Mn3Au3Sn2 (Amm2)

Mn3Au3Sn2 was modelled from Mn3Cu3Sn2 (Amm2; itself made from Mn3Sn by substitution) by replacing Cu by Au.

How was it computed?
We optimised the atoms and lattice with plane-wave PBE in GPAW, keeping the symmetry. For comparison we relaxed it with the machine-learned potential MACE-MPA-0.

Computing times, on virtual CPUs of a shared server
Method | k-points | One run
PBE (GPAW) | 8×7×7 | 3.2 min on 8 CPUs
MACE-MPA-0 | n/a | under 1 s on 1 CPU
One run is the wall time to compute the 8-atom cell from scratch, at fixed geometry with those k-points, plus any analysis of its bands, orbitals and charges, which differs between methods.

The density of states is a broadened average over interpolated bands, and can be 20% or more from the value at the Fermi level itself. The formation energy's elemental references include antiferromagnetic fcc Mn. The spins were started parallel, and another order may lie lower.

Where are the atoms?
data_Mn3Au3Sn2
_symmetry_space_group_name_H-M 'Amm2'
_symmetry_Int_Tables_number 38
_cell_length_a 4.722
_cell_length_b 6.4
_cell_length_c 9.739
_cell_angle_alpha 90
_cell_angle_beta 90
_cell_angle_gamma 90
loop_
_atom_site_label
_atom_site_fract_x
_atom_site_fract_y
_atom_site_fract_z
Mn1 0 0 0.1723
Mn2 0.5 0.2167 0.0827
Au1 0 0.2684 0.4248
Au2 0.5 0 0.8154
Sn1 0.5 0 0.3425
Sn2 0 0 0.6548

What does the calculation predict?
Property | PBE | MACE-MPA-0
Formation energy (eV/atom) | 0.116 | 0.044
Spin moment per atom (μB) | 1.43 | n/a
Volume per atom (Å³) | 18.39 | 18.08
Bulk modulus (GPa) | n/a | 73
Density of states within 0.4 eV of E_F (states/eV per atom) | 0.68 | n/a

It has no band gap in PBE, and the states at the Fermi level are mainly Mn d.

What is known of its stability?
At 0 K, MACE-MPA-0 finds no imaginary vibration in a supercell of 64 atoms. In PBE it is unstable against its elements.